In2Ga2S2TeSe (Pm)

In2Ga2S2TeSe was modelled from InGaSSe (Pmn21; itself made from InS by substitution) by replacing 50% of the Se by Te in an ordered pattern.

PBEsol: plane-wave DFT (our DFT code), gave the structure
HSE06: hybrid DFT (our DFT code), at the PBEsol geometry
PET-MAD-S 1.6: machine-learned potential, relaxed for itself

Computing times, on virtual CPUs of a shared AMD EPYC server
Method | k-points | One run
PBEsol (our DFT code) | 7×6×3 | 51 s on 1 CPU
r2SCAN (GPAW) | 7×6×3 | not given
N12-SX (VASP) | 4×3×2 | not given
HSE06 (our DFT code) | 4×3×2 | 65 s on 1 CPU
PET-MAD-S 1.6 | n/a | under 1 s on 1 CPU
One run is the wall time to compute the 8-atom cell from scratch, at fixed geometry with those k-points, plus any analysis of its bands, orbitals and charges, which differs between methods.

Spin-orbit coupling is left out of the properties listed below, though the crystal holds Te. The formation energy's elemental references include the S8 molecule.

The crystal is monoclinic (Pm). Its primitive cell in extended XYZ format, in Å:
8
Lattice="3.9729 0 0 0 4.6915 0.0314 0 0.0574 10.4278" pbc="T T T"
S 1.986 0.997 1.708
S 0 3.731 6.888
Ga 1.986 1.717 3.9
Ga 0 3.183 9.161
Te 1.986 1.437 8.961
Se 0 3.235 3.724
In 1.986 0.582 6.279
In 0 4.114 1.216

At 0 K, PBEsol finds no imaginary vibration at the zone centre. Its PBEsol energy of mixing from InGaSSe and InGaSTe in the Pmn21 structure is +7 meV/atom.

Property | PBEsol | HSE06 | PET-MAD-S 1.6
Band gap (eV) | 0.98 | 1.72 | n/a
Formation energy (eV/atom) | −0.434 | n/a | −0.569
Volume per atom (Å³) | 24.29 | n/a | 26.93
Bulk modulus (GPa) | 29 | n/a | 24
Harmonic-mean hole mass (m_e) | 0.56 | n/a | n/a

In PBEsol the gap is indirect; the valence edge is mainly S p and Te p. VdW-DF2 in the program VASP has no result, as it relaxes the crystal to another structure. r2SCAN in our DFT code has no result, as it relaxes the crystal to another structure.